Computed properties of Ti3S5O (P31m)

Ti3S5O was built from TiS2 (P-3m1) by replacing 16.7% of the S by O in an ordered pattern.

Method
r2SCAN+D3(BJ): meta-GGA DFT (our DFT code), gave the structure
HSE06+D3(BJ): hybrid DFT (our DFT code), relaxed for itself
rVV10: plane-wave DFT (our DFT code), relaxed for itself

Computing times, on virtual CPUs of a shared AMD EPYC server
Method | k-points | One run
r2SCAN+D3(BJ) (our DFT code) | 6×7×7 | 86 s on 1 CPU
r2SCAN+D3(BJ) (VASP) | 6×7×7 | not given
rVV10 (our DFT code) | 6×7×7 | 32 s on 1 CPU
r2SCAN+rVV10 (VASP) | 6×7×7 | not given
HSEsol (our DFT code) | 3×4×4 | 48 s on 1 CPU
HSE06+D3(BJ) (our DFT code) | 4×4×4 | 94 s on 1 CPU
PBEsol+DMFT (w2dynamics) | 6×6×6 | not given
One run is the wall time to compute the 9-atom cell from scratch, at fixed geometry with those k-points, plus any analysis of its bands, orbitals and charges, which differs between methods. Semilocal runs correct the energies, forces and stresses of HSE06+D3(BJ) (our DFT code) for a coarse k-mesh, and a single run's time leaves them out. DMFT's k-points and times are for primitive cells, which can have fewer atoms, and one run covers its bands and all the iterations of its loop.

The formation energy's elemental references include the S8 molecule. HSE06+D3(BJ) (our DFT code): In tests on layered crystals, this functional made a layer's own lattice about 1% too small, and put the layers about 3% too close. The HSE06+D3(BJ) k-mesh is coarse, which can put its gap about 0.05 eV off.

Structure
The crystal is trigonal (P31m). Its primitive cell in POSCAR format:
Ti3S5O
1.0
0 0 -5.7533
4.9997 2.8866 0
4.9997 -2.8866 0
O S Ti
1 5 3
Direct
0.855 0.3333 0.6667
0.7415 0.6667 0
0.7415 0 0.3333
0.2376 0.3333 0.0123
0.2376 0.6789 0.3211
0.2376 0.9877 0.6667
0.983 0.0187 0.9813
0.983 0.3333 0.352
0.983 0.648 0.6667

Properties
Band gap (eV): r2SCAN+D3(BJ) gives 0.67, HSE06+D3(BJ) gives 1.11, rVV10 gives 0.44
Formation energy (eV/atom): r2SCAN+D3(BJ) gives −1.831, HSE06+D3(BJ) gives −1.799, rVV10 gives −1.696
Volume per atom (Å³): r2SCAN+D3(BJ) gives 18.45, HSE06+D3(BJ) gives 17.35, rVV10 gives 18.91
Bulk modulus (GPa): rVV10 gives 41
Harmonic-mean electron mass (m_e): r2SCAN+D3(BJ) gives 1.107, HSE06+D3(BJ) gives 0.996, rVV10 gives 1.115

In r2SCAN+D3(BJ) the gap is indirect; the valence edge is mainly S p; the conduction edge is mainly Ti d. Dynamical mean-field theory (PBEsol+DMFT in w2dynamics; U = 4.6 eV and J = 0.57 eV on Ti d; a static U of 8 eV on O p and 3 eV on S p) describes the paramagnet at 600 K. Such results depend on U and J, and a gap is typically 0.6 eV off. The paramagnet is an insulator, whose states are 12% Ti d just below the gap and 84% just above. It has a gap of about 0.8 eV and no large unscreened d moment.

Stability
At 0 K, r2SCAN+D3(BJ) finds no imaginary vibration at the zone centre.